Relaxed structures: TiSSe

Sheets with different numbers of (0001) layers were taken from layered TiSSe, stacked as in the bulk. Each sheet stands free in vacuum, and its atoms and in-plane lattice relaxed.

A sheet of TiSSe (P3m1), 1 layer, relaxed in rVV10 (VASP):
3
Lattice="3.5033 0 0 -1.7517 3.034 0 0 0 15.9744" pbc="T T F"
S 0 0 6.499
Ti 1.752 1.011 7.837
Se 0 2.023 9.48

A sheet of TiSSe (P3m1), 2 layers, relaxed in rVV10 (VASP):
6
Lattice="3.5032 0 0 -1.7516 3.0339 0 0 0 21.9177" pbc="T T F"
S 0 0 6.483
Ti 1.752 1.011 7.824
Se 0 2.023 9.462
S 0 0 12.457
Ti 1.752 1.011 13.798
Se 0 2.023 15.44

A sheet of TiSSe (P3m1), 3 layers, relaxed in rVV10 (VASP):
9
Lattice="3.5038 0 0 -1.7519 3.0343 0 0 0 27.8609" pbc="T T F"
S 0 0 6.481
Ti 1.752 1.011 7.823
Se 0 2.023 9.46
S 0 0 12.44
Ti 1.752 1.011 13.784
Se 0 2.023 15.421
S 0 0 18.402
Ti 1.752 1.011 19.742
Se 0 2.023 21.385

A sheet of TiSSe (P3m1), 5 layers, relaxed in rVV10 (VASP):
15
Lattice="3.5041 0 0 -1.7521 3.0347 0 0 0 39.7474" pbc="T T F"
S 0 0 6.478
Ti 1.752 1.012 7.819
Se 0 2.023 9.456
S 0 0 12.437
Ti 1.752 1.012 13.781
Se 0 2.023 15.417
S 0 0 18.386
Ti 1.752 1.012 19.729
Se 0 2.023 21.364
S 0 0 24.331
Ti 1.752 1.012 25.675
Se 0 2.023 27.31
S 0 0 30.292
Ti 1.752 1.012 31.632
Se 0 2.023 33.274
